Relaxed structures: Ge

One point defect at a time was put into pure Ge: Ge vacancy; Cu interstitial; H interstitial. The perfect cell has 32 atoms. Its lattice was held, and the atoms relaxed.

A neutral Cu interstitial in Ge (Fd-3m), 32-atom cell, relaxed in PBE (GPAW):
{"group": "I-43m", "cell": {"a": 11.532}, "sites": [["Cu", "2a", 0, 0, 0], ["Ge", "8c", 0.128, 0.128, 0.872], ["Ge", "8c", 0.2472, 0.2472, 0.2472], ["Ge", "12d", 0, 0.25, 0.5], ["Ge", "12e", 0, 0, 0.2511], ["Ge", "24g", 0.1243, 0.375, 0.625]]}

A neutral H interstitial in Ge (Fd-3m), 32-atom cell, spin-polarized, relaxed in PBE (GPAW):
{"group": "R-3m", "cell": {"a": 16.309, "c": 9.987}, "sites": [["Ge", "6c", 0, 0, 0.1691], ["Ge", "18h", 0.0004, 0.5002, 0.8761], ["Ge", "18h", 0.084, 0.1679, 0.5384], ["Ge", "18h", 0.086, 0.1719, 0.786], ["Ge", "36i", 0.0007, 0.2507, 0.1251], ["H", "3a", 0, 0, 0]]}
